Relaxed structures: Cr2MoO9

Hydrostatic pressure was applied to Cr2MoO9. The atoms and the lattice relaxed at each pressure.

Cr2MoO9 (P4/mmm), at 2.5 GPa, relaxed in PBEsol (VASP):
{"group": "P4/mmm", "cell": {"a": 3.656, "c": 10.874}, "sites": [["Cr", "2g", 0, 0, 0.3376], ["Mo", "1a", 0, 0, 0], ["O", "1b", 0, 0, 0.5], ["O", "2f", 0, 0.5, 0], ["O", "2g", 0, 0, 0.1738], ["O", "4i", 0, 0.5, 0.338]]}

Cr2MoO9 (P4/mmm), at 5 GPa, relaxed in PBEsol (VASP):
{"group": "P4/mmm", "cell": {"a": 3.643, "c": 10.835}, "sites": [["Cr", "2g", 0, 0, 0.3376], ["Mo", "1a", 0, 0, 0], ["O", "1b", 0, 0, 0.5], ["O", "2f", 0, 0.5, 0], ["O", "2g", 0, 0, 0.1739], ["O", "4i", 0, 0.5, 0.338]]}

Cr2MoO9 (P4/mmm), at 10 GPa, relaxed in PBEsol (VASP):
{"group": "P4/mmm", "cell": {"a": 3.618, "c": 10.762}, "sites": [["Cr", "2g", 0, 0, 0.3376], ["Mo", "1a", 0, 0, 0], ["O", "1b", 0, 0, 0.5], ["O", "2f", 0, 0.5, 0], ["O", "2g", 0, 0, 0.174], ["O", "4i", 0, 0.5, 0.3381]]}
